Crystal record: SrCaCu2As2 (P-3m1)

The starting structure is a calculated one from the Open Quantum Materials Database.

Method
We optimised the atoms and lattice with plane-wave HSE06 in our DFT code, keeping the symmetry. For comparison we relaxed it with r2SCAN (our DFT code), the machine-learned potential SevenNet-0 and PBEsol (our DFT code).

Computing times, on virtual CPUs of a shared AMD EPYC server
Method | k-points | One run
HSE06 (our DFT code) | 10×10×5 | 64 s on 8 CPUs
HSE06 (VASP) | 4×4×2 | not given
PBEsol (our DFT code) | 10×10×5 | 31 s on 1 CPU
r2SCAN (our DFT code) | 10×10×5 | 50 s on 1 CPU
r2SCAN (our DFT code, second run) | 10×10×5 | 57 s on 1 CPU
SevenNet-0 | n/a | under 1 s on 1 CPU
One run is the wall time to compute the 6-atom cell from scratch, at fixed geometry with those k-points, plus any analysis of its bands, orbitals and charges, which differs between methods. Semilocal runs correct the energies, forces and stresses of HSE06 (VASP) for a coarse k-mesh, and a single run's time leaves them out.

The density of states is a broadened average over interpolated bands, and can be 20% or more from the value at the Fermi level itself.

Structure
The crystal is trigonal (P-3m1). Its primitive cell in extended XYZ format, in Å:
6
Lattice="4.2404 0 0 -2.1202 3.6723 0 0 0 8.2066" pbc="T T T"
Ca 0 0 4.103
Cu 0 2.448 2.185
Cu 2.12 1.224 6.022
As 0 2.448 6.067
As 2.12 1.224 2.14
Sr 0 0 0

Properties
Property | HSE06 | r2SCAN | SevenNet-0 | PBEsol
Band gap (eV) | 0.62 | 0.12 | n/a | 0.00
Formation energy (eV/atom) | −0.947 | −0.951 | −0.809 | −0.821
Volume per atom (Å³) | 21.30 | 21.03 | 21.44 | 20.43
Bulk modulus (GPa) | n/a | n/a | 59 | 68
Density of states at E_F (states/eV per atom) | n/a | n/a | n/a | 0.13
Shear modulus (GPa) | n/a | n/a | 24 | 47
Debye temperature from elasticity (K) | n/a | n/a | 258 | 351
Highest phonon at Γ (cm⁻¹) | n/a | n/a | 176 | 221

In HSE06 the gap is indirect; the valence edge is mainly As p and Cu d; the conduction edge is mainly Sr d and Cu p.

Stability
At 0 K, PBEsol finds no imaginary vibration at the zone centre.